Relaxed structures: Hf2PtNiSn2

Films of Hf2PtNiSn2 with (11-20) faces were cut to different thicknesses. Each has the bulk's composition, and bare surfaces. Indices refer to the conventional cell of the ordered crystal (R3m). On the cubic axes of the simpler crystal in which Ni and Pt aren't told apart, (11-20) is of the type {110}. The in-plane lattice was held at the bulk's, and all atoms relaxed.

The (11-20) surface of Hf2PtNiSn2 (R3m), 4.4 Å film, relaxed in PBEsol (VASP):
12
Lattice="7.5646 0.0001 0 -2.5226 7.1332 0 0 0 15.1842" pbc="T T F"
Sn 1.271 1.882 6.278
Sn 3.696 5.311 6.313
Pt -1.219 6.214 6.502
Ni 3.814 2.648 6.637
Hf 3.823 0.021 6.766
Hf 6.262 3.54 6.765
Hf 2.562 3.587 8.418
Hf 5 7.107 8.419
Ni 2.553 6.215 8.548
Pt 0.043 2.648 8.682
Sn 4.958 1.745 8.871
Sn 0.01 5.448 8.906

The (11-20) surface of Hf2PtNiSn2 (R3m), 6.6 Å film, relaxed in PBEsol (VASP):
18
Lattice="7.5646 0.0001 0 -2.5226 7.1332 0 0 0 17.3684" pbc="T T F"
Sn 1.302 1.886 6.258
Sn 3.658 5.314 6.367
Hf 3.81 0.06 6.586
Hf 6.226 3.537 6.556
Pt -1.242 6.225 6.587
Ni 3.822 2.653 6.663
Sn 5.019 1.721 8.684
Pt -0.014 2.669 8.684
Hf 2.621 3.559 8.684
Sn 0.141 5.339 8.684
Ni 2.491 6.28 8.684
Hf 5.011 7.067 8.684
Ni 3.822 2.653 10.706
Hf 3.81 0.06 10.782
Hf 6.226 3.537 10.812
Pt -1.242 6.225 10.782
Sn 3.658 5.314 11.002
Sn 1.302 1.886 11.11

The (11-20) surface of Hf2PtNiSn2 (R3m), 8.7 Å film, relaxed in PBEsol (VASP):
24
Lattice="7.5646 0.0001 0 -2.5226 7.1332 0 0 0 19.5527" pbc="T T F"
Sn 1.261 1.895 6.23
Sn 3.637 5.348 6.325
Hf 3.824 0.045 6.643
Hf 6.229 3.539 6.597
Pt -1.231 6.223 6.586
Ni 3.805 2.654 6.678
Hf 2.599 3.568 8.626
Hf 5.011 7.081 8.62
Sn 4.999 1.739 8.75
Pt -0.007 2.661 8.679
Sn 0.123 5.351 8.718
Ni 2.521 6.261 8.69
Sn 1.384 1.785 10.835
Sn 3.738 5.306 10.803
Hf 3.86 0.001 10.927
Ni 3.783 2.695 10.863
Hf 6.273 3.515 10.932
Pt -1.268 6.228 10.873
Hf 2.563 3.611 12.909
Ni 2.544 6.22 12.874
Pt 0.031 2.657 12.967
Hf 4.967 7.106 12.956
Sn 4.899 1.781 13.228
Sn 0 5.461 13.323
